Relaxed structures: MgCO3

In MgCO3, every Mg atom was replaced by Zn or Cd. Each began in the structure of MgCO3, and the atoms and the lattice relaxed within its symmetry.

CdCO3 (R-3c), held on the lattice of MgCO3, relaxed in PBEsol (VASP):
{"group": "R-3c", "cell": {"a": 4.649, "c": 14.883}, "sites": [["C", "6a", 0, 0, 0.25], ["Cd", "6b", 0, 0, 0], ["O", "18e", 0, 0.2723, 0.75]]}
